Relaxed structures: BaCoMnGe2

Films of BaCoMnGe2 with (010) faces were cut to different thicknesses. Each has the bulk's composition, and bare surfaces. Indices refer to the conventional cell of the ordered crystal (Fdd2). The in-plane lattice was held at the bulk's, and all atoms relaxed.

The (010) surface of BaCoMnGe2 (Fdd2), 5.3 Å film, spin-polarized, relaxed in PBE:
10
Lattice="6.4236 0 0 -3.2118 6.1277 0 0 0 17.1209" pbc="T T F"
Ba 1.603 2.849 6.601
Ge 3.494 0.095 7.124
Ge 2.793 5.998 7.211
Mn -1.652 4.481 7.71
Co 5.004 1.897 7.983
Co 0.186 4.961 9.137
Mn 3.165 1.417 9.411
Ge 1.187 2.934 9.91
Ge -1.324 3.159 9.996
Ba 3.209 5.913 10.52

The (010) surface of BaCoMnGe2 (Fdd2), 8.0 Å film, spin-polarized, relaxed in PBE (doubtful):
15
Lattice="6.4236 0 0 -3.2118 6.1277 0 0 0 19.7782" pbc="T T F"
Ge 6.09 0.096 6.657
Ba 1.521 2.944 6.969
Mn -1.763 4.457 7.251
Co 4.724 1.683 7.567
Ge 0.018 6.078 7.869
Ge -1.432 3.091 9.367
Mn 3.212 1.458 9.889
Co 0 4.841 9.889
Ba 3.212 6.027 9.889
Ge 1.432 3.091 10.412
Ge -0.018 6.078 11.91
Co 1.699 1.683 12.211
Mn 1.763 4.457 12.527
Ba -1.521 2.944 12.809
Ge 0.333 0.096 13.121

The (010) surface of BaCoMnGe2 (Fdd2), 10.6 Å film, spin-polarized, relaxed in PBE (doubtful):
20
Lattice="6.4236 0 0 -3.2118 6.1277 0 0 0 22.4356" pbc="T T F"
Ge 6.106 0.052 6.63
Ba 1.557 2.914 7.018
Mn -1.742 4.466 7.119
Co 4.752 1.633 7.538
Ge 0.05 6.018 7.904
Ge -1.357 3.139 9.232
Mn 3.287 1.479 9.846
Ba -3.122 6.091 9.91
Co 0.117 4.806 9.968
Ge 1.593 3.105 10.552
Ge 3.199 0.042 11.883
Co 1.723 1.742 12.468
Ba -1.516 3.027 12.525
Mn 1.681 4.542 12.589
Ge 0.249 0.075 13.204
Ge 1.656 2.954 14.531
Co 3.146 4.697 14.897
Mn -0.136 1.402 15.317
Ba -0.049 5.977 15.418
Ge 4.5 3.115 15.806
